Relaxed structures: CaMgC2O6

Hydrostatic pressure was applied to CaMgC2O6. The atoms and the lattice relaxed at each pressure.

CaMgC2O6 (R-3), relaxed in RPBE (SIESTA):
{"group": "R-3", "cell": {"a": 4.908, "c": 16.556}, "sites": [["C", "6c", 0, 0, 0.2429], ["Ca", "3a", 0, 0, 0], ["Mg", "3b", 0, 0, 0.5], ["O", "18f", 0.0314, 0.2805, 0.244]]}

CaMgC2O6 (R-3), at 4 GPa, relaxed in PBEsol (VASP):
{"group": "R-3", "cell": {"a": 4.782, "c": 15.464}, "sites": [["C", "6c", 0, 0, 0.2431], ["Ca", "3a", 0, 0, 0], ["Mg", "3b", 0, 0, 0.5], ["O", "18f", 0.0338, 0.7488, 0.2441]]}

CaMgC2O6 (R-3), at 4 GPa, relaxed in PBE (Quantum ESPRESSO):
{"group": "R-3", "cell": {"a": 4.815, "c": 15.808}, "sites": [["C", "6c", 0, 0, 0.2431], ["Ca", "3a", 0, 0, 0], ["Mg", "3b", 0, 0, 0.5], ["O", "18f", 0.0331, 0.2834, 0.2442]]}

CaMgC2O6 (R-3), at 4 GPa, relaxed in RPBE (SIESTA):
{"group": "R-3", "cell": {"a": 4.86, "c": 16.088}, "sites": [["C", "6c", 0, 0, 0.2432], ["Ca", "3a", 0, 0, 0], ["Mg", "3b", 0, 0, 0.5], ["O", "18f", 0.0319, 0.2825, 0.2443]]}

CaMgC2O6 (R-3), at 8 GPa, relaxed in PBEsol (VASP):
{"group": "R-3", "cell": {"a": 4.754, "c": 15.126}, "sites": [["C", "6c", 0, 0, 0.2434], ["Ca", "3a", 0, 0, 0], ["Mg", "3b", 0, 0, 0.5], ["O", "18f", 0.0347, 0.2863, 0.2444]]}

CaMgC2O6 (R-3), at 8 GPa, relaxed in PBE (Quantum ESPRESSO):
{"group": "R-3", "cell": {"a": 4.782, "c": 15.456}, "sites": [["C", "6c", 0, 0, 0.2434], ["Ca", "3a", 0, 0, 0], ["Mg", "3b", 0, 0, 0.5], ["O", "18f", 0.0339, 0.2849, 0.2444]]}

CaMgC2O6 (R-3), at 12 GPa, relaxed in PBEsol (VASP):
{"group": "R-3", "cell": {"a": 4.731, "c": 14.825}, "sites": [["C", "6c", 0, 0, 0.2436], ["Ca", "3a", 0, 0, 0], ["Mg", "3b", 0, 0, 0.5], ["O", "18f", 0.0355, 0.2874, 0.2447]]}

CaMgC2O6 (R-3), at 12 GPa, relaxed in PBE (Quantum ESPRESSO):
{"group": "R-3", "cell": {"a": 4.754, "c": 15.146}, "sites": [["C", "6c", 0, 0, 0.2436], ["Ca", "3a", 0, 0, 0], ["Mg", "3b", 0, 0, 0.5], ["O", "18f", 0.0347, 0.7485, 0.2447]]}
